Relaxed structures: NbNiSi

One point defect at a time was put into NbNiSi: Ni vacancy; Nb vacancy. The perfect cell has 36 atoms. Its lattice was held, and the atoms relaxed.

NbNiSi (Imma), relaxed in r2SCAN+rVV10:
{"group": "Imma", "cell": {"a": 4.766, "b": 4.88, "c": 6.662}, "sites": [["Nb", "4e", 0, 0.25, 0.3712], ["Ni", "4d", 0.25, 0.25, 0.75], ["Si", "4a", 0, 0, 0]]}

A neutral Ni vacancy in NbNiSi (Imma), 36-atom cell, relaxed in r2SCAN:
35
Lattice="0 -4.8921 -6.6751 0 -4.8921 6.6751 -7.1608 2.4461 3.3376" pbc="T T T"
Si -2.387 -4.892 -3.338
Si -7.116 -2.454 -3.283
Si -2.406 -2.448 -3.328
Nb -0.003 -6.113 -2.477
Ni -3.622 -3.672 -1.662
Ni -1.186 -3.646 -1.651
Nb -2.384 -6.109 -0.865
Nb -7.159 -1.206 -0.852
Nb -2.389 -1.228 -0.857
Si -4.818 -4.884 -0.055
Si -4.816 -2.452 -0.054
Si -0.009 -7.336 -0.008
Si -0.011 -4.893 -0.011
Si -4.763 0.001 0.011
Nb -2.39 -8.567 0.865
Nb -2.385 -3.664 0.857
Ni -3.585 -6.094 1.647
Ni -5.967 -6.115 1.669
Ni -1.199 -6.118 1.678
Ni -5.967 -1.223 1.669
Ni -3.588 -1.246 1.651
Ni -1.152 -1.22 1.662
Nb -4.777 -3.665 2.471
Nb -4.771 1.22 2.477
Si -2.387 -4.892 3.338
Si -2.368 -2.444 3.328
Si -7.118 0.006 3.391
Nb -4.78 -6.095 4.196
Nb -4.776 -1.24 4.19
Ni -5.967 -3.669 5.006
Ni -3.575 -3.666 4.997
Ni -1.189 -3.69 5.028
Nb -7.155 -1.243 5.817
Si -4.764 -2.448 6.683
Nb -7.157 -3.674 7.542

A neutral Ni vacancy in NbNiSi (Imma), 36-atom cell, relaxed in PBEsol:
35
Lattice="0 -4.8758 -6.6451 0 -4.8758 6.6451 -7.1396 2.4379 3.3226" pbc="T T T"
Si -2.38 -4.876 -3.323
Si -7.084 -2.448 -3.261
Si -2.402 -2.438 -3.314
Nb -0.005 -6.092 -2.463
Ni -3.616 -3.66 -1.658
Ni -1.187 -3.631 -1.642
Nb -2.378 -6.088 -0.862
Nb -2.38 -1.225 -0.853
Nb -7.138 -1.199 -0.849
Si -4.815 -4.866 -0.062
Si -4.813 -2.446 -0.061
Si -0.01 -7.312 -0.007
Si -0.012 -4.875 -0.01
Si -4.748 0 0.01
Nb -2.382 -8.539 0.862
Nb -2.379 -3.651 0.853
Ni -3.575 -6.07 1.636
Ni -3.573 -1.245 1.642
Ni -5.95 -6.095 1.661
Ni -1.196 -6.098 1.671
Ni -5.95 -1.219 1.661
Ni -1.144 -1.216 1.658
Nb -4.764 -3.652 2.456
Nb -4.754 1.216 2.463
Si -2.38 -4.876 3.323
Si -2.358 -2.438 3.314
Si -7.087 0.008 3.383
Nb -4.765 -6.073 4.177
Nb -4.761 -1.239 4.171
Ni -5.95 -3.657 4.984
Ni -3.564 -3.654 4.975
Ni -1.185 -3.681 5.009
Nb -7.134 -1.241 5.791
Si -4.75 -2.439 6.652
Nb -7.136 -3.661 7.511

A neutral Ni vacancy in NbNiSi (Imma), 36-atom cell, relaxed in r2SCAN+rVV10:
35
Lattice="0 -4.8797 -6.6623 0 -4.8797 6.6623 -7.1483 2.4399 3.3311" pbc="T T T"
Si -2.383 -4.88 -3.331
Si -7.102 -2.449 -3.275
Si -2.402 -2.441 -3.322
Nb -0.003 -6.097 -2.474
Ni -3.615 -3.662 -1.66
Ni -1.185 -3.637 -1.647
Nb -2.38 -6.094 -0.862
Nb -2.384 -1.225 -0.854
Nb -7.146 -1.203 -0.85
Si -4.811 -4.871 -0.056
Si -4.81 -2.447 -0.055
Si -0.009 -7.318 -0.008
Si -0.011 -4.88 -0.011
Si -4.755 0.001 0.011
Nb -2.386 -8.546 0.862
Nb -2.381 -3.654 0.854
Ni -3.579 -6.079 1.643
Ni -3.581 -1.243 1.647
Ni -5.957 -6.1 1.666
Ni -1.197 -6.102 1.674
Ni -5.957 -1.22 1.666
Ni -1.15 -1.217 1.66
Nb -4.769 -3.656 2.466
Nb -4.762 1.217 2.474
Si -2.383 -4.88 3.331
Si -2.364 -2.439 3.322
Si -7.104 0.007 3.387
Nb -4.771 -6.08 4.187
Nb -4.767 -1.237 4.181
Ni -5.957 -3.66 4.997
Ni -3.569 -3.657 4.988
Ni -1.187 -3.681 5.019
Nb -7.143 -1.239 5.807
Si -4.756 -2.442 6.671
Nb -7.145 -3.664 7.527

A neutral Nb vacancy in NbNiSi (Imma), 36-atom cell, relaxed in r2SCAN:
35
Lattice="0 -4.8921 -6.6751 0 -4.8921 6.6751 -7.1608 2.4461 3.3376" pbc="T T T"
Si -2.363 -4.892 -3.339
Ni -5.976 -3.666 -1.676
Ni -3.571 -3.666 -1.676
Ni -1.176 -3.671 -1.693
Nb -2.389 -6.111 -0.861
Nb -7.079 -1.224 -0.915
Nb -2.468 -1.224 -0.915
Si -0.036 -7.335 -0.016
Si -4.774 -4.898 -0.005
Si -0.005 -4.887 0.003
Si -4.774 -2.458 0.014
Si -0.024 -2.446 -0.002
Nb -2.386 -8.563 0.865
Nb -7.148 -3.668 0.863
Nb -2.4 -3.668 0.863
Ni -1.211 -1.225 1.644
Ni -5.967 -6.12 1.706
Ni -3.581 -6.12 1.706
Ni -1.189 -6.113 1.651
Ni -5.956 -1.218 1.691
Ni -3.592 -1.217 1.691
Nb -4.774 -3.751 2.542
Nb -4.774 1.309 2.552
Si -2.327 -7.35 3.316
Si -2.351 -4.889 3.321
Si -2.382 -2.441 3.341
Nb -0.001 -6.117 4.203
Nb -4.774 -1.222 4.184
Ni -5.968 -3.675 5.005
Ni -3.58 -3.675 5.005
Ni -1.198 -3.667 4.989
Nb -7.159 -1.219 5.814
Si -4.774 -4.874 6.696
Si -0.06 -4.904 6.653
Si -4.774 -2.442 6.671

A neutral Nb vacancy in NbNiSi (Imma), 36-atom cell, relaxed in PBEsol:
35
Lattice="0 -4.8758 -6.6451 0 -4.8758 6.6451 -7.1396 2.4379 3.3226" pbc="T T T"
Si -2.36 -4.875 -3.325
Ni -5.96 -3.655 -1.666
Ni -3.56 -3.655 -1.666
Ni -1.172 -3.659 -1.685
Nb -2.383 -6.091 -0.858
Nb -7.065 -1.22 -0.906
Nb -2.455 -1.22 -0.906
Si -0.032 -7.311 -0.014
Si -4.76 -4.881 -0.005
Si -0.003 -4.871 0.003
Si -4.76 -2.449 0.009
Si -0.02 -2.437 -0.003
Nb -2.379 -8.535 0.861
Nb -7.128 -3.655 0.86
Nb -2.392 -3.655 0.86
Ni -1.186 -6.093 1.645
Ni -1.208 -1.221 1.637
Ni -5.948 -6.099 1.697
Ni -3.571 -6.099 1.697
Ni -5.938 -1.214 1.68
Ni -3.581 -1.214 1.68
Nb -4.76 -3.729 2.524
Nb -4.76 1.295 2.534
Si -2.325 -7.325 3.303
Si -2.348 -4.873 3.308
Si -2.377 -2.433 3.325
Nb 0 -6.097 4.184
Nb -4.76 -1.218 4.17
Ni -5.951 -3.662 4.984
Ni -3.568 -3.662 4.984
Ni -1.194 -3.655 4.968
Nb -7.137 -1.215 5.787
Si -0.055 -4.887 6.625
Si -4.76 -2.435 6.642
Si -4.76 -4.86 6.661

A neutral Nb vacancy in NbNiSi (Imma), 36-atom cell, relaxed in r2SCAN+rVV10:
35
Lattice="0 -4.8797 -6.6623 0 -4.8797 6.6623 -7.1483 2.4399 3.3311" pbc="T T T"
Si -2.359 -4.879 -3.333
Ni -5.966 -3.657 -1.673
Ni -3.565 -3.657 -1.673
Ni -1.174 -3.662 -1.69
Nb -2.385 -6.096 -0.859
Nb -7.066 -1.221 -0.912
Nb -2.465 -1.221 -0.912
Si -0.034 -7.317 -0.016
Si -4.766 -4.886 -0.006
Si -0.005 -4.875 0.003
Si -4.766 -2.452 0.012
Si -0.024 -2.439 -0.002
Nb -2.382 -8.542 0.862
Nb -7.135 -3.658 0.86
Nb -2.396 -3.658 0.86
Ni -1.187 -6.098 1.649
Ni -1.209 -1.222 1.641
Ni -5.956 -6.105 1.703
Ni -3.575 -6.105 1.703
Ni -5.945 -1.215 1.688
Ni -3.586 -1.215 1.688
Nb -4.766 -3.744 2.539
Nb -4.766 1.308 2.549
Si -2.324 -7.331 3.31
Si -2.349 -4.877 3.316
Si -2.378 -2.435 3.334
Nb -0.001 -6.102 4.193
Nb -4.766 -1.219 4.175
Ni -5.957 -3.665 4.995
Ni -3.574 -3.665 4.995
Ni -1.196 -3.658 4.98
Nb -7.146 -1.216 5.803
Si -0.058 -4.891 6.641
Si -4.766 -4.863 6.681
Si -4.766 -2.436 6.659
